Relaxed structures: IrNiO4

The outermost plane of O on both faces of a (001) film of IrNiO4 was replaced by C, N or S. The film has 24 atoms in its cell. They relaxed, at the in-plane lattice that an earlier step gave it.

A (001) film of IrNiO4, about 10 Å thick (on the ordered crystal's own axes), spin-polarized, relaxed in PBEsol:
24
Lattice="5.3849 0 0 0 4.2794 0 0 0 22.1717" pbc="T T F"
O 3.046 0.856 6.545
O 0.289 1.107 6.558
Ir 1.744 1.88 7.342
Ni 4.468 0.004 7.37
O 0.678 3.311 8.005
O 3.33 2.989 8.094
O 2.116 0.983 9.031
O 4.857 0.979 9.034
Ir 3.54 2.066 9.834
Ni 0.746 4.165 9.813
O 2.066 3.072 10.644
O 4.832 3.173 10.663
O 0.553 0.939 11.509
O 3.319 1.04 11.528
Ir 1.845 2.046 12.338
Ni 4.639 4.227 12.358
O 0.528 3.133 13.138
O 3.269 3.129 13.14
O 2.055 1.124 14.078
O 4.707 0.801 14.167
Ir 3.641 2.232 14.83
Ni 0.917 4.108 14.801
O 5.096 3.006 15.613
O 2.339 3.256 15.627

A (001) film of IrNiO4, about 10 Å thick (on the ordered crystal's own axes), with N for the outermost O, spin-polarized, relaxed in PBEsol:
24
Lattice="5.3849 0 0 0 4.2794 0 0 0 22.0766" pbc="T T F"
N 0.268 1.069 6.471
N 2.997 0.781 6.576
Ir 1.683 1.765 7.238
Ni 4.436 0.065 7.3
O 0.605 3.263 8.022
O 3.319 3.004 8.072
O 4.767 0.91 9.018
O 2.037 1.05 9.037
Ir 3.525 2.089 9.772
Ni 0.75 4.144 9.778
O 2.085 3.095 10.628
O 4.842 3.156 10.622
O 3.3 1.017 11.448
O 0.543 0.957 11.454
Ir 1.86 2.023 12.304
Ni 4.635 4.248 12.298
O 3.348 3.062 13.04
O 0.618 3.202 13.058
O 2.066 1.108 14.005
O 4.78 0.849 14.055
Ir 3.702 2.347 14.839
Ni 0.949 4.048 14.777
N 2.388 3.331 15.5
N 5.117 3.043 15.606

A (001) film of IrNiO4, about 10 Å thick (on the ordered crystal's own axes), with S for the outermost O, relaxed in PBEsol:
24
Lattice="5.3849 0 0 0 4.2794 0 0 0 22.0766" pbc="T T F"
S 3.262 0.947 5.959
S 0.213 1.128 5.974
Ir 1.806 2.131 7.243
Ni 4.539 4.118 7.293
O 3.326 3.056 8.138
O 0.632 3.377 8.083
O 2.126 1.029 8.896
O 4.87 1.041 8.987
Ir 3.532 2.048 9.797
Ni 0.75 4.224 9.777
O 2.074 3.108 10.603
O 4.807 3.192 10.639
O 0.578 0.92 11.438
O 3.311 1.004 11.474
Ir 1.853 2.065 12.279
Ni 4.635 4.168 12.299
O 0.515 3.072 13.09
O 3.259 3.083 13.181
O 2.059 1.056 13.939
O 4.752 0.735 13.994
Ir 3.579 1.982 14.834
Ni 0.845 4.273 14.783
S 5.172 2.984 16.103
S 2.122 3.166 16.117
